Relaxed structures: YTaC2

Films of YTaC2 with (10-10) faces were cut to different thicknesses. Each has the bulk's composition, and bare surfaces. Indices refer to the conventional cell of the ordered crystal (R-3m). The in-plane lattice was held at the bulk's, and all atoms relaxed.

YTaC2 (R-3m), relaxed in LDA:
{"group": "R-3m", "cell": {"a": 3.249, "c": 16.526}, "sites": [["C", "6c", 0, 0, 0.2609], ["Ta", "3a", 0, 0, 0], ["Y", "3b", 0, 0, 0.5]]}

The (10-10) surface of YTaC2 (R-3m), 3.8 Å film, relaxed in LDA:
16
Lattice="16.5256 0 0 0 3.2488 0 0 0 15.8135" pbc="T T F"
C 14.867 1.624 6.209
Y 13.407 0 6.334
Y 3.065 1.624 6.451
Ta 10.543 1.624 6.852
C 1.503 0 7.118
Ta 0.035 1.624 7.179
C 5.061 1.624 7.528
C 9.767 0 7.789
C 12.268 1.624 8.025
C 0.448 0 8.286
Ta 5.474 0 8.635
C 4.006 1.624 8.695
Ta 11.491 0 8.961
Y 2.443 0 9.362
Y 8.627 1.624 9.48
C 7.167 0 9.605

The (10-10) surface of YTaC2 (R-3m), 4.7 Å film, relaxed in LDA:
20
Lattice="16.5256 0 0 0 3.2488 0 0 0 16.7514" pbc="T T F"
C 15.63 1.624 6.517
Ta 10.988 1.624 6.567
Y 2.704 1.624 6.812
Y 14.02 0 6.862
C 6.344 1.624 6.944
C 9.936 0 7.248
Ta 5.446 0 7.698
C 1.401 0 7.756
C 12.406 1.624 7.908
Ta 0 1.624 8.376
Y 8.263 1.624 8.376
C 4.12 1.624 8.844
C 15.125 0 8.995
Ta 11.08 0 9.053
C 6.59 0 9.503
C 10.182 1.624 9.808
Y 2.506 0 9.89
Y 13.822 1.624 9.94
C 0.895 1.624 10.234
Ta 5.538 1.624 10.185

The (10-10) surface of YTaC2 (R-3m), 5.6 Å film, relaxed in LDA:
24
Lattice="16.5256 0 0 0 3.2488 0 0 0 17.6892" pbc="T T F"
C 6.031 1.624 6.544
Ta 11.143 1.624 6.517
C 9.982 0 6.871
Y 2.619 1.624 6.949
C 15.56 1.624 6.968
Y 14.037 0 7.305
Ta 5.378 0 7.559
Y 8.15 1.624 7.693
C 1.433 0 8.007
C 12.286 1.624 8.12
Ta 0.042 1.624 8.623
C 4.168 1.624 8.742
C 6.85 0 8.947
Ta 10.975 0 9.067
C 15.257 0 9.569
C 9.584 1.624 9.682
Y 2.867 0 9.997
Ta 5.639 1.624 10.13
Y 13.506 1.624 10.384
Y 8.398 0 10.74
C 11.983 0 10.721
C 1.035 1.624 10.819
C 4.986 0 11.145
Ta 16.4 0 11.173
